Relaxed structures: PdSeS

In PdSeS, a fraction x of the Pd atoms was replaced by Pt. Every composition used one cell of 12 atoms with 4 of these sites, and the atoms and the lattice relaxed.

PdPt3Se4S4 (P-1), relaxed in PBEsol (VASP):
{"group": "P-1", "cell": {"a": 5.533, "b": 5.653, "c": 8.158, "alpha": 89.59, "beta": 89.85, "gamma": 89.22}, "sites": [["Pd", "1a", 0, 0, 0], ["Pt", "1e", 0.5, 0.5, 0], ["Pt", "1f", 0.5, 0, 0.5], ["Pt", "1g", 0, 0.5, 0.5], ["S", "2i", 0.111, 0.6149, 0.07], ["S", "2i", 0.3884, 0.3819, 0.5712], ["Se", "2i", 0.1066, 0.8839, 0.601], ["Se", "2i", 0.3938, 0.1137, 0.1008]]}

PtSeS (P21/c), relaxed in PBEsol (VASP):
{"group": "P2_1/c", "cell": {"a": 5.64, "b": 8.295, "c": 5.533, "beta": 90.87}, "sites": [["Pt", "2a", 0, 0, 0], ["Pt", "2d", 0.5, 0, 0.5], ["S", "4e", 0.3827, 0.5702, 0.6113], ["Se", "4e", 0.1146, 0.0997, 0.607]]}
